ZrCu2Pb (P63/mmc)

This crystal was derived from ZrCu2Sn (P63/mmc) by replacing Sn by Pb.

r2SCAN: meta-GGA DFT (VASP), gave the structure
HSE06: hybrid DFT (VASP), at the r2SCAN geometry
PBEsol: plane-wave DFT (VASP), relaxed for itself
MACE-MPA-0: machine-learned potential, relaxed for itself

Computing times, on virtual CPUs of a shared AMD EPYC server
Method | k-points | One run
r2SCAN (VASP) | 10×10×5 | 3.6 min on 8 CPUs
PBEsol (VASP) | 10×10×5 | 4.4 min on 1 CPU
LAK (VASP) | 10×10×5 | 3.8 min on 16 CPUs
OFR2 (VASP) | 10×10×5 | 2.9 min on 4 CPUs
HSE06 (VASP) | 8×8×4 | 33 min on 16 CPUs
MACE-MPA-0 | n/a | 1 s on 1 CPU
One run is the wall time to compute the 8-atom cell from scratch, at fixed geometry with those k-points, plus any analysis of its bands, orbitals and charges, which differs between methods. HSE06 (VASP) takes its exact exchange from every second k-point along each axis.

Optical values are for the mean permittivity over polarisations, from direct transitions, broadened by 0.1 eV or more, and lack excitons, local fields and phonons. They have a k-mesh of their own (14×14×8), which can leave them a few per cent off. Free electrons have Gaussian fillings of 0.2 eV here, and an assumed damping of 0.1 eV. In tests on known metals, the reflectance of orange or red light was typically 5 points off, but up to 30 in coloured ones such as copper and gold. In tests on known crystals, the index and extinction at 193 nm were typically 0.1 off, and at times 0.6. HSE06 tends to make a metal's bands too wide and its moments too large, so a GGA is often nearer to measurement. The density of states is a broadened average over interpolated bands, and can be 20% or more from the value at the Fermi level itself.

The crystal is hexagonal (P63/mmc). Its primitive cell in POSCAR format:
ZrCu2Pb
1.0
-4.3631 0 0
2.1815 -3.7785 0
0 0 8.569
Cu Zr Pb
4 2 2
Direct
0.3333 0.6667 0.6085
0.6667 0.3333 0.3915
0.6667 0.3333 0.1085
0.3333 0.6667 0.8915
0.3333 0.6667 0.25
0.6667 0.3333 0.75
0 0 0
0 0 0.5

Property | Method and value
Formation energy (eV/atom) | r2SCAN gives −0.107, PBEsol gives −0.096, MACE-MPA-0 gives −0.032
Volume per atom (Å³) | r2SCAN gives 17.66, PBEsol gives 17.25, MACE-MPA-0 gives 17.88
Reflectance at 589 nm (%) | r2SCAN gives 56.0, PBEsol gives 59.9
Refractive index at 589 nm | r2SCAN gives 4.79, PBEsol gives 4.71
Extinction coefficient at 193 nm | r2SCAN gives 2.33, PBEsol gives 2.44
Bulk modulus (GPa) | MACE-MPA-0 gives 105
Density of states at E_F (states/eV per atom) | r2SCAN gives 0.23, HSE06 gives 0.13, PBEsol gives 0.31

It has no band gap in r2SCAN. It has none in HSE06 either.

At 0 K, MACE-MPA-0 finds no imaginary vibration in a supercell of 32 atoms.